Relaxed structures: PtPdGe2

A uniaxial stress strained PtPdGe2 along [001]. Positive strain is tensile. Indices refer to the conventional cell of the ordered crystal (Pmc21). The atoms and the rest of the lattice relaxed, so that the only stress is the imposed one.

PtPdGe2 (Pmc21), +1% uniaxial strain along [001], relaxed in PBEsol (GPAW):
{"group": "Pmc2_1", "cell": {"a": 3.624, "b": 6.125, "c": 5.785}, "sites": [["Ge", "2a", 0, 0.3343, 0.1859], ["Ge", "2b", 0.5, 0.1661, 0.8142], ["Pd", "2b", 0.5, 0.4431, 0.4965], ["Pt", "2a", 0, 0.0622, 0.5034]]}

PtPdGe2 (Pmc21), +2% uniaxial strain along [001], relaxed in PBEsol (GPAW):
{"group": "Pmc2_1", "cell": {"a": 3.604, "b": 6.111, "c": 5.842}, "sites": [["Ge", "2a", 0, 0.3331, 0.1864], ["Ge", "2b", 0.5, 0.1666, 0.8135], ["Pd", "2b", 0.5, 0.4435, 0.4966], ["Pt", "2a", 0, 0.0624, 0.5035]]}

PtPdGe2 (Pmc21), +3% uniaxial strain along [001], relaxed in PBEsol (GPAW):
{"group": "Pmc2_1", "cell": {"a": 3.583, "b": 6.1, "c": 5.9}, "sites": [["Ge", "2a", 0, 0.3319, 0.1869], ["Ge", "2b", 0.5, 0.1672, 0.8127], ["Pd", "2b", 0.5, 0.4439, 0.4966], ["Pt", "2a", 0, 0.0624, 0.5037]]}

PtPdGe2 (Pmc21), +3% uniaxial strain along [001], other dimensions held, relaxed in PBEsol (GPAW):
{"group": "Pmc2_1", "cell": {"a": 3.644, "b": 6.138, "c": 5.9}, "sites": [["Ge", "2a", 0, 0.3336, 0.1881], ["Ge", "2b", 0.5, 0.1652, 0.8117], ["Pd", "2b", 0.5, 0.4445, 0.4986], ["Pt", "2a", 0, 0.0614, 0.5017]]}
